Relaxed structures: BeZnTe2

One point defect at a time was put into BeZnTe2: Te vacancy (site 1 of 2); Zn-on-Te antisite (site 1 of 2); Kr interstitial. The perfect cell has 32 atoms. Its lattice was held, and the atoms relaxed.

BeZnTe2 (Pmc21), relaxed in HSE06:
{"group": "Pmc2_1", "cell": {"a": 4.136, "b": 7.213, "c": 6.84}, "sites": [["Be", "2b", 0.5, 0.339, 0.4966], ["Te", "2a", 0, 0.1816, 0.387], ["Te", "2b", 0.5, 0.3505, 0.8559], ["Zn", "2a", 0, 0.1703, 0.9998]]}

BeZnTe2 (Pmc21), relaxed in r2SCAN+rVV10:
{"group": "Pmc2_1", "cell": {"a": 4.119, "b": 7.167, "c": 6.815}, "sites": [["Be", "2b", 0.5, 0.3382, 0.4968], ["Te", "2a", 0, 0.18, 0.3852], ["Te", "2b", 0.5, 0.3484, 0.8572], ["Zn", "2a", 0, 0.1699, 0.0002]]}

A neutral Te vacancy (site 1 of 2) in BeZnTe2 (Pmc21), 32-atom cell, relaxed in HSE06:
31
Lattice="0 7.2131 6.8395 0 -7.2131 6.8395 8.2727 0 6.8395" pbc="T T T"
Zn 0 -0.539 4.178
Te 1.995 -2.49 4.386
Zn 0 1.015 6.211
Be 2.07 -2.492 6.841
Zn 0 -6.133 6.899
Zn 4.1 1.202 6.875
Be 2.018 4.734 6.938
Te 0 -1.374 7.611
Te 4.14 -1.36 7.61
Te 1.941 2.421 7.71
Te 2.081 -4.728 7.837
Te 6.192 2.485 7.837
Te 0 5.877 7.831
Be 6.315 -4.75 10.206
Be 2.551 -4.545 10.155
Zn 0 -1.239 10.215
Be 1.958 2.463 10.206
Be 5.721 2.668 10.155
Zn 4.17 -1.27 10.254
Zn 4.103 5.943 10.254
Te 4.263 -5.922 11.037
Te 4.009 1.291 11.037
Te 0 1.28 11.072
Te 6.278 -2.49 11.225
Te 2.045 -2.535 11.285
Te 6.227 4.678 11.285
Be 6.203 -2.492 13.681
Zn 4.173 1.202 13.715
Be 6.255 4.734 13.777
Te 4.133 -1.36 14.45
Te 6.332 2.421 14.549

A neutral Te vacancy (site 1 of 2) in BeZnTe2 (Pmc21), 32-atom cell, relaxed in PBEsol:
31
Lattice="0 7.1371 6.7805 0 -7.1371 6.7805 8.2059 0 6.7805" pbc="T T T"
Zn 0 -0.549 4.013
Te 1.975 -2.451 4.338
Zn 0 0.989 6.041
Zn 0 -6.053 6.837
Be 2.047 -2.459 6.786
Zn 4.075 1.194 6.826
Be 2.002 4.694 6.904
Te 0 -1.319 7.523
Te 4.1 -1.338 7.562
Te 1.904 2.372 7.616
Te 2.055 -4.683 7.779
Te 6.151 2.454 7.779
Te 0 5.846 7.831
Be 6.258 -4.705 10.104
Be 2.468 -4.536 10.11
Zn 0 -1.213 10.111
Be 1.948 2.432 10.104
Be 5.738 2.601 10.11
Zn 4.12 -1.263 10.18
Zn 4.086 5.874 10.18
Te 4.229 -5.87 10.959
Te 0 1.263 10.986
Te 3.977 1.267 10.959
Te 6.231 -2.451 11.119
Te 2.011 -2.493 11.202
Te 6.194 4.644 11.202
Be 6.159 -2.459 13.566
Zn 4.131 1.194 13.606
Be 6.203 4.694 13.684
Te 4.106 -1.338 14.342
Te 6.302 2.372 14.396

A neutral Te vacancy (site 1 of 2) in BeZnTe2 (Pmc21), 32-atom cell, relaxed in r2SCAN:
31
Lattice="0 7.2014 6.843 0 -7.2014 6.843 8.2786 0 6.843" pbc="T T T"
Zn 0 -0.522 4.25
Te 1.996 -2.463 4.381
Zn 0 1.008 6.235
Be 2.074 -2.486 6.846
Zn 0 -6.131 6.894
Zn 4.106 1.195 6.875
Be 2.015 4.729 6.933
Te 0 -1.364 7.63
Te 4.145 -1.349 7.623
Te 1.947 2.401 7.7
Te 2.079 -4.74 7.83
Te 6.2 2.461 7.83
Te 0 5.873 7.834
Be 6.318 -4.743 10.208
Be 2.546 -4.545 10.153
Zn 0 -1.236 10.224
Be 1.961 2.459 10.208
Be 5.732 2.656 10.153
Zn 4.171 -1.264 10.256
Zn 4.107 5.938 10.256
Te 4.26 -5.921 11.051
Te 0 1.27 11.083
Te 4.019 1.28 11.051
Te 6.282 -2.463 11.224
Te 2.049 -2.52 11.274
Te 6.23 4.682 11.274
Be 6.205 -2.486 13.689
Zn 4.173 1.195 13.718
Be 6.264 4.729 13.776
Te 4.133 -1.349 14.466
Te 6.332 2.401 14.543

A neutral Te vacancy (site 1 of 2) in BeZnTe2 (Pmc21), 32-atom cell, relaxed in r2SCAN+rVV10:
31
Lattice="0 7.1672 6.8151 0 -7.1672 6.8151 8.2378 0 6.8151" pbc="T T T"
Zn 0 -0.538 4.083
Te 1.987 -2.456 4.362
Zn 0 0.992 6.1
Be 2.056 -2.469 6.821
Zn 0 -6.086 6.867
Zn 4.089 1.195 6.856
Be 2.009 4.71 6.931
Te 0 -1.328 7.58
Te 4.119 -1.34 7.603
Te 1.923 2.381 7.66
Te 2.063 -4.712 7.812
Te 6.175 2.455 7.812
Te 0 5.869 7.848
Be 2.497 -4.543 10.142
Be 5.74 2.624 10.142
Be 6.284 -4.725 10.16
Zn 4.14 -1.264 10.227
Zn 0 -1.22 10.168
Be 1.954 2.443 10.16
Zn 4.098 5.904 10.227
Te 4.237 -5.898 11.016
Te 0 1.263 11.045
Te 4.001 1.27 11.016
Te 2.024 -2.504 11.247
Te 6.251 -2.456 11.177
Te 6.214 4.663 11.247
Be 6.182 -2.469 13.636
Zn 4.149 1.195 13.671
Be 6.228 4.71 13.746
Te 4.119 -1.34 14.418
Te 6.315 2.381 14.475

A neutral Zn-on-Te antisite (site 1 of 2) in BeZnTe2 (Pmc21), 32-atom cell, spin-polarized, relaxed in HSE06:
32
Lattice="0 7.2131 6.8395 0 -7.2131 6.8395 8.2727 0 6.8395" pbc="T T T"
Zn 0 -1.602 3.319
Zn 0 1.674 4.169
Te 2.12 -2.52 4.438
Zn 0 1.197 6.648
Zn 0 -5.921 6.866
Be 2.058 -2.441 6.902
Zn 4.11 1.245 6.85
Be 2.086 4.752 6.881
Te 0 -1.304 7.621
Te 4.131 -1.302 7.619
Te 0 5.934 7.597
Te 2.092 -4.682 7.835
Te 2.035 2.52 7.834
Te 6.181 2.531 7.835
Be 2.163 -4.782 10.262
Be 6.216 -4.776 10.285
Zn 0 -1.239 10.266
Zn 4.089 -1.211 10.257
Be 2.057 2.437 10.285
Be 6.11 2.431 10.262
Zn 4.183 6.002 10.257
Te 4.174 -5.905 11.045
Te 4.098 1.308 11.045
Te 0 1.307 11.055
Te 2.057 -2.56 11.263
Te 6.152 -2.52 11.278
Te 6.215 4.653 11.263
Be 6.214 -2.441 13.741
Zn 4.163 1.245 13.69
Be 6.186 4.752 13.721
Te 4.142 -1.302 14.459
Te 6.238 2.52 14.673

A neutral Zn-on-Te antisite (site 1 of 2) in BeZnTe2 (Pmc21), 32-atom cell, spin-polarized, relaxed in PBEsol:
32
Lattice="0 7.1371 6.7805 0 -7.1371 6.7805 8.2059 0 6.7805" pbc="T T T"
Zn 0 -1.065 3.338
Zn 0 1.421 4.129
Te 2.022 -2.43 4.369
Zn 0 1.304 6.625
Zn 0 -5.919 6.775
Be 2.035 -2.403 6.818
Zn 4.108 1.218 6.808
Be 2.067 4.714 6.81
Te 0 -1.227 7.518
Te 0 5.853 7.524
Te 4.095 -1.293 7.564
Te 2.041 -4.651 7.784
Te 2.051 2.498 7.761
Te 6.165 2.486 7.784
Zn 0 -1.239 10.143
Be 2.172 -4.837 10.205
Be 6.195 -4.688 10.197
Zn 4.059 -1.263 10.186
Be 6.034 2.3 10.205
Be 2.011 2.449 10.197
Zn 4.147 5.874 10.186
Te 0 1.278 10.945
Te 4.195 -5.882 10.97
Te 4.011 1.255 10.97
Te 2.014 -2.599 11.148
Te 6.184 -2.43 11.149
Te 6.192 4.538 11.148
Be 6.171 -2.403 13.598
Zn 4.098 1.218 13.589
Be 6.139 4.714 13.59
Te 4.111 -1.293 14.345
Te 6.155 2.498 14.542

A neutral Zn-on-Te antisite (site 1 of 2) in BeZnTe2 (Pmc21), 32-atom cell, spin-polarized, relaxed in r2SCAN:
32
Lattice="0 7.2014 6.843 0 -7.2014 6.843 8.2786 0 6.843" pbc="T T T"
Zn 0 -1.507 3.345
Zn 0 1.63 4.192
Te 2.111 -2.489 4.427
Zn 0 1.194 6.634
Zn 0 -5.918 6.859
Be 2.059 -2.433 6.903
Zn 4.118 1.24 6.854
Be 2.086 4.749 6.887
Te 0 -1.287 7.632
Te 4.133 -1.29 7.636
Te 0 5.94 7.622
Te 2.088 -4.69 7.83
Te 2.036 2.499 7.82
Te 6.191 2.512 7.83
Be 2.14 -4.803 10.271
Be 6.223 -4.767 10.282
Zn 0 -1.235 10.268
Zn 4.087 -1.216 10.266
Be 2.056 2.435 10.282
Be 6.138 2.399 10.271
Zn 4.192 5.986 10.266
Te 4.177 -5.906 11.06
Te 0 1.296 11.066
Te 4.101 1.295 11.06
Te 2.05 -2.556 11.26
Te 6.168 -2.489 11.27
Te 6.229 4.645 11.26
Be 6.219 -2.433 13.746
Zn 4.16 1.24 13.697
Be 6.192 4.749 13.73
Te 4.145 -1.29 14.479
Te 6.243 2.499 14.663

A neutral Zn-on-Te antisite (site 1 of 2) in BeZnTe2 (Pmc21), 32-atom cell, spin-polarized, relaxed in r2SCAN+rVV10:
32
Lattice="0 7.1672 6.8151 0 -7.1672 6.8151 8.2378 0 6.8151" pbc="T T T"
Zn 0 -1.279 3.386
Zn 0 1.539 4.158
Te 2.075 -2.45 4.401
Zn 0 1.182 6.616
Zn 0 -5.903 6.82
Zn 4.1 1.23 6.824
Be 2.052 -2.417 6.864
Be 2.07 4.73 6.865
Te 0 -1.282 7.605
Te 4.114 -1.287 7.608
Te 0 5.919 7.608
Te 2.075 -4.67 7.793
Te 2.024 2.485 7.785
Te 6.163 2.498 7.793
Be 2.141 -4.818 10.22
Be 6.208 -4.727 10.236
Zn 0 -1.235 10.228
Zn 4.058 -1.23 10.231
Be 6.097 2.349 10.22
Be 2.03 2.44 10.236
Zn 4.179 5.938 10.231
Te 4.178 -5.886 11.014
Te 0 1.287 11.015
Te 4.06 1.281 11.014
Te 2.028 -2.575 11.218
Te 6.163 -2.45 11.216
Te 6.21 4.592 11.218
Zn 4.138 1.23 13.639
Be 6.186 -2.417 13.68
Be 6.168 4.73 13.68
Te 4.124 -1.287 14.424
Te 6.214 2.485 14.6

A neutral Kr interstitial in BeZnTe2 (Pmc21), 32-atom cell, relaxed in HSE06:
33
Lattice="0 7.2131 6.8395 0 -7.2131 6.8395 8.2727 0 6.8395" pbc="T T T"
Zn -0.001 -1.23 3.404
Te 2.025 -2.587 4.406
Be 2.177 -2.505 6.826
Be 1.959 4.709 6.826
Zn 0.036 -5.937 6.885
Zn 4.1 1.276 6.885
Te 0.182 -1.409 7.535
Te 4.145 -1.264 7.6
Te 6.205 2.531 7.839
Te 2.12 -4.7 7.851
Te 2.016 2.513 7.851
Zn 4.137 -1.23 10.243
Be 2.051 -4.792 10.291
Be 6.205 -4.678 10.281
Zn 0.138 -1.28 10.278
Be 2.085 2.421 10.291
Be 6.205 2.44 10.297
Zn 3.998 5.933 10.278
Te 4.146 1.297 11.018
Te 8.263 1.297 11.018
Te 4.065 -5.875 11.105
Te 0.072 1.338 11.105
Te 2.111 -2.587 11.246
Te 6.205 4.674 11.237
Te 6.205 -2.487 11.262
Be 6.205 4.902 13.647
Be 6.205 -2.466 13.704
Zn 4.142 1.215 13.656
Zn 8.267 1.215 13.656
Te 3.954 -1.409 14.374
Te 8.264 5.949 14.439
Te 6.205 2.735 14.582
Kr 6.205 -0.004 15.898

A neutral Kr interstitial in BeZnTe2 (Pmc21), 32-atom cell, relaxed in PBEsol:
33
Lattice="0 7.1371 6.7805 0 -7.1371 6.7805 8.2059 0 6.7805" pbc="T T T"
Te 2.005 -2.556 4.362
Zn 0.038 -5.868 6.829
Be 2.173 -2.479 6.764
Zn 4.065 1.269 6.829
Be 1.93 4.658 6.764
Te 0.186 -1.393 7.474
Te 4.111 -1.236 7.544
Te 2.111 -4.661 7.78
Te 1.992 2.476 7.78
Te 6.154 2.497 7.767
Be 2.033 -4.752 10.203
Be 6.154 -4.645 10.189
Zn 0.136 -1.265 10.184
Zn 4.106 -1.219 10.157
Zn 8.202 -1.219 10.157
Be 2.07 2.385 10.203
Be 6.154 2.404 10.209
Zn 3.967 5.872 10.184
Te 4.113 1.274 10.932
Te 8.196 1.274 10.932
Te 4.035 -5.826 11.018
Te 0.068 1.311 11.018
Te 2.098 -2.556 11.143
Te 6.154 4.635 11.126
Te 6.154 -2.456 11.163
Zn 4.12 1.197 13.541
Zn 8.189 1.197 13.541
Be 6.154 4.879 13.52
Be 6.154 -2.425 13.594
Te 3.917 -1.393 14.255
Te 8.197 5.901 14.325
Te 6.154 2.716 14.442
Kr 6.154 0.007 15.752

A neutral Kr interstitial in BeZnTe2 (Pmc21), 32-atom cell, relaxed in r2SCAN:
33
Lattice="0 7.2014 6.843 0 -7.2014 6.843 8.2786 0 6.843" pbc="T T T"
Zn 0.003 -1.226 3.405
Te 2.029 -2.569 4.397
Be 2.185 -2.499 6.826
Be 1.955 4.702 6.826
Zn 0.039 -5.928 6.891
Zn 4.1 1.274 6.891
Te 0.19 -1.403 7.542
Te 4.149 -1.249 7.616
Te 2.125 -4.707 7.847
Te 2.014 2.494 7.847
Te 6.209 2.511 7.833
Zn 4.136 -1.226 10.248
Be 2.053 -4.788 10.296
Be 6.209 -4.662 10.29
Zn 0.134 -1.277 10.278
Be 2.086 2.413 10.296
Be 6.209 2.427 10.302
Zn 4.005 5.924 10.278
Te 4.148 1.284 11.036
Te 8.27 1.284 11.036
Te 4.066 -5.875 11.126
Te 0.073 1.327 11.126
Te 2.11 -2.569 11.24
Te 6.209 4.672 11.237
Te 6.209 -2.462 11.256
Be 6.209 -2.464 13.706
Zn 4.148 1.209 13.664
Zn 8.27 1.209 13.664
Be 6.209 4.905 13.653
Te 3.95 -1.403 14.385
Te 8.269 5.952 14.459
Te 6.209 2.728 14.577
Kr 6.209 -0.004 15.909

A neutral Kr interstitial in BeZnTe2 (Pmc21), 32-atom cell, relaxed in r2SCAN+rVV10:
33
Lattice="0 7.1672 6.8151 0 -7.1672 6.8151 8.2378 0 6.8151" pbc="T T T"
Zn 0.004 -1.221 3.39
Te 2.018 -2.559 4.38
Be 2.181 -2.49 6.796
Be 1.938 4.677 6.796
Zn 0.04 -5.896 6.864
Zn 4.079 1.271 6.864
Te 0.193 -1.399 7.512
Te 4.128 -1.239 7.586
Te 2.119 -4.687 7.817
Te 2 2.48 7.817
Te 6.178 2.5 7.803
Be 6.178 -4.642 10.248
Zn 0.134 -1.269 10.233
Zn 4.115 -1.221 10.205
Zn 3.984 5.898 10.233
Be 2.043 -4.769 10.254
Be 2.076 2.398 10.254
Be 6.178 2.414 10.261
Te 4.128 1.276 10.993
Te 8.229 1.276 10.993
Te 4.048 -5.849 11.082
Te 0.07 1.318 11.082
Te 2.101 -2.559 11.195
Te 6.178 -2.449 11.214
Te 6.178 4.652 11.188
Zn 4.134 1.199 13.609
Zn 8.223 1.199 13.609
Be 6.178 4.892 13.594
Be 6.178 -2.447 13.654
Te 3.926 -1.399 14.327
Te 8.229 5.928 14.402
Te 6.178 2.722 14.516
Kr 6.178 -0.001 15.839
